Relaxed structures: Ba2Pt4GeSb3

In Ba2Pt4GeSb3, a fraction x of the Ba atoms was replaced by Sr. Every composition used one cell of 20 atoms with 4 of these sites, and the atoms and the lattice relaxed.

Ba3SrPt8Ge2Sb6 (Fmm2), unstable to distortion according to a learned potential, relaxed in PBEsol (VASP):
{"group": "Fmm2", "cell": {"a": 9.287, "b": 9.3, "c": 20.956}, "sites": [["Ba", "4a", 0, 0, 0.125], ["Ba", "8b", 0.25, 0.25, 0.376], ["Ge", "8c", 0, 0.2487, 0.5007], ["Pt", "4a", 0, 0, 0.4391], ["Pt", "4a", 0, 0, 0.9451], ["Pt", "8b", 0.25, 0.25, 0.0588], ["Pt", "8c", 0, 0.2406, 0.749], ["Pt", "8d", 0.2395, 0, 0.7486], ["Sb", "4a", 0, 0, 0.3089], ["Sb", "4a", 0, 0, 0.8189], ["Sb", "8b", 0.25, 0.25, 0.1854], ["Sb", "8d", 0.247, 0, 0.5009], ["Sr", "4a", 0, 0, 0.6244]]}

BaSrPt4GeSb3 (I212121), unstable to distortion according to a learned potential, relaxed in PBEsol (VASP):
{"group": "I2_12_12_1", "cell": {"a": 6.536, "b": 6.548, "c": 20.953}, "sites": [["Ba", "4c", 0, 0.25, 0.3746], ["Ge", "4a", 0.2471, 0, 0.75], ["Pt", "4b", 0.25, 0.013, 0], ["Pt", "4b", 0.25, 0.4858, 0], ["Pt", "4c", 0, 0.25, 0.1936], ["Pt", "4c", 0, 0.25, 0.6887], ["Sb", "4a", 0.2447, 0.5, 0.75], ["Sb", "4c", 0, 0.25, 0.0682], ["Sb", "4c", 0, 0.25, 0.5611], ["Sr", "4c", 0, 0.25, 0.8749]]}

BaSr3Pt8Ge2Sb6 (Fmm2), unstable to distortion according to a learned potential, relaxed in PBEsol (VASP):
{"group": "Fmm2", "cell": {"a": 9.206, "b": 9.22, "c": 20.941}, "sites": [["Ba", "4a", 0, 0, 0.3755], ["Ge", "8d", 0.2483, 0, 0.0004], ["Pt", "4a", 0, 0, 0.0624], ["Pt", "4a", 0, 0, 0.5564], ["Pt", "8b", 0.25, 0.25, 0.4411], ["Pt", "8c", 0, 0.2422, 0.7491], ["Pt", "8d", 0.2428, 0, 0.7493], ["Sb", "4a", 0, 0, 0.1885], ["Sb", "4a", 0, 0, 0.6804], ["Sb", "8b", 0.25, 0.25, 0.3145], ["Sb", "8c", 0, 0.2469, 0.0008], ["Sr", "4a", 0, 0, 0.8754], ["Sr", "8b", 0.25, 0.25, 0.1255]]}

Sr2Pt4GeSb3 (P-4m2), relaxed in r2SCAN (VASP):
{"group": "P-4m2", "cell": {"a": 4.629, "c": 10.486}, "sites": [["Ge", "1c", 0.5, 0.5, 0.5], ["Pt", "1a", 0, 0, 0], ["Pt", "1b", 0.5, 0.5, 0], ["Pt", "2g", 0, 0.5, 0.6174], ["Sb", "1d", 0, 0, 0.5], ["Sb", "2g", 0, 0.5, 0.8697], ["Sr", "2g", 0, 0.5, 0.2502]]}

Sr2Pt4GeSb3 (P-4m2), relaxed in PBEsol (VASP):
{"group": "P-4m2", "cell": {"a": 4.584, "c": 10.475}, "sites": [["Ge", "1c", 0.5, 0.5, 0.5], ["Pt", "1a", 0, 0, 0], ["Pt", "1b", 0.5, 0.5, 0], ["Pt", "2g", 0, 0.5, 0.6191], ["Sb", "1d", 0, 0, 0.5], ["Sb", "2g", 0, 0.5, 0.8691], ["Sr", "2g", 0, 0.5, 0.2496]]}
